Crystal record: TiBi2 (I4/mcm)

The starting structure is a calculated one, made by putting other elements into a structure from the Materials Project or the Crystallography Open Database and relaxing it with the learned potential PET-OMat.

Our DFT code relaxed the cell in r2SCAN, with our DFT code's soft PAW datasets, plane waves to 500 eV, Gaussian smearing of 0.1 eV. That geometry also served for the hybrid HSE06 (our DFT code). A copy was also relaxed with PBEsol (our DFT code) and the machine-learned potential MACE-MPA-0.

Computing times, on virtual CPUs of a shared AMD EPYC server
Method | k-points | One run
r2SCAN (our DFT code) | 8×8×8 | 47 s on 1 CPU
r2SCAN (VASP) | 8×8×8 | not given
PBEsol (our DFT code) | 8×8×8 | 33 s on 1 CPU
MVS (VASP) | 8×8×8 | not given
r2SCAN+rVV10 (VASP) | 8×8×8 | not given
HSE06 (our DFT code) | 8×8×8 | 55 s on 8 CPUs
MACE-MPA-0 | n/a | under 1 s on 1 CPU
PBEsol+DMFT (w2dynamics) | 8×8×8 | not given
One run is the wall time to compute the 6-atom cell from scratch, at fixed geometry with those k-points, plus any analysis of its bands, orbitals and charges, which differs between methods. DMFT's k-points and times are for primitive cells, which can have fewer atoms, and one run covers its bands and all the iterations of its loop.

HSE06 tends to make a metal's bands too wide and its moments too large, so a GGA is often nearer to measurement. The density of states is a broadened average over interpolated bands, and can be 20% or more from the value at the Fermi level itself.

The crystal is tetragonal (I4/mcm). Its primitive cell in extended XYZ format, in Å:
6
Lattice="-3.5113 3.5113 2.9473 3.5113 -3.5113 2.9473 3.5113 3.5113 -2.9473" pbc="T T T"
Ti 0 0 1.474
Ti 0 0 4.421
Bi 1.102 4.613 0
Bi 2.41 -1.102 2.947
Bi 2.41 1.102 0
Bi 1.102 2.41 2.947

At 0 K, PBEsol finds no imaginary vibration at the zone centre.

Property | r2SCAN | HSE06 | PBEsol | MACE-MPA-0
Formation energy (eV/atom) | −0.160 | n/a | −0.219 | −0.155
Volume per atom (Å³) | 24.23 | n/a | 23.47 | 24.48
Bulk modulus (GPa) | n/a | n/a | 82 | 65
Density of states at E_F (states/eV per atom) | 0.52 | 0.41 | 0.59 | n/a
Shear modulus (GPa) | n/a | n/a | 39 | 34
Debye temperature from elasticity (K) | n/a | n/a | 220 | 205
Highest phonon at Γ (cm⁻¹) | n/a | n/a | 231 | 205

It has no band gap in r2SCAN, and the states at the Fermi level are mainly Ti d and Bi p. It has none in HSE06 either. Dynamical mean-field theory (PBEsol+DMFT in w2dynamics; U = 3.7 eV and J = 0.57 eV on Ti d) describes the paramagnet at 600 K. Such results depend on U and J. The paramagnet is a Fermi liquid. It has a mass enhancement of 1.2 and no large unscreened d moment.